Nb2Ti2MoWCo2 (Pma2)

Nb2Ti2MoWCo2 was derived from HfTiMoCo (P4mm) by replacing Hf by Nb, then making a 2 + 2 superlattice of Mo and W (110) planes.

Method
We optimised the atoms and lattice with plane-wave r2SCAN in VASP, keeping the symmetry. For comparison we relaxed it with PBEsol (VASP) and the machine-learned potential PET-OMat-S.

Computing times, on virtual CPUs of a shared Intel Xeon server
Method | k-points | One run
r2SCAN (VASP) | 7×5×4 | 4.3 min on 16 CPUs
PBEsol (VASP) | 7×5×4 | 3.1 min on 8 CPUs
PET-OMat-S | n/a | under 1 s on 1 CPU
One run is the wall time to compute the 16-atom cell from scratch, at fixed geometry with those k-points, plus any analysis of its bands, orbitals and charges, which differs between methods.

The properties listed below are for a state with no moment on Co. The density of states is a broadened average over interpolated bands, and can be 20% or more from the value at the Fermi level itself. The k-mesh alone can make changes of about 3% in the density of states, so its trend here is hardly resolved.

Properties
Method | Formation energy (eV/atom) | Volume per atom (Å³) | Bulk modulus (GPa) | Density of states within 0.4 eV of E_F (states/eV per atom)
r2SCAN | −0.078 | 15.00 | n/a | 0.85
PBEsol | −0.145 | 14.64 | n/a | 0.92
PET-OMat-S | −0.123 | 15.23 | 180 | n/a

It has no band gap in r2SCAN.

Stability
At 0 K, PET-OMat-S finds no imaginary vibration in a supercell of 64 atoms.

Structure
data_Nb2Ti2MoWCo2
_symmetry_space_group_name_H-M 'Pma2'
_symmetry_Int_Tables_number 28
_cell_length_a 4.436
_cell_length_b 8.844
_cell_length_c 6.117
_cell_angle_alpha 90
_cell_angle_beta 90
_cell_angle_gamma 90
loop_
_atom_site_label
_atom_site_fract_x
_atom_site_fract_y
_atom_site_fract_z
Ti1 0.25 0.1259 0.4823
Ti2 0.25 0.6241 0.4833
Co1 0.75 0.1264 0.24
Co2 0.25 0.3762 0.2388
W1 0.75 0.1242 0.7368
Mo1 0.25 0.3743 0.7357
Nb1 0.25 0.126 0.9968
Nb2 0.25 0.6241 0.9948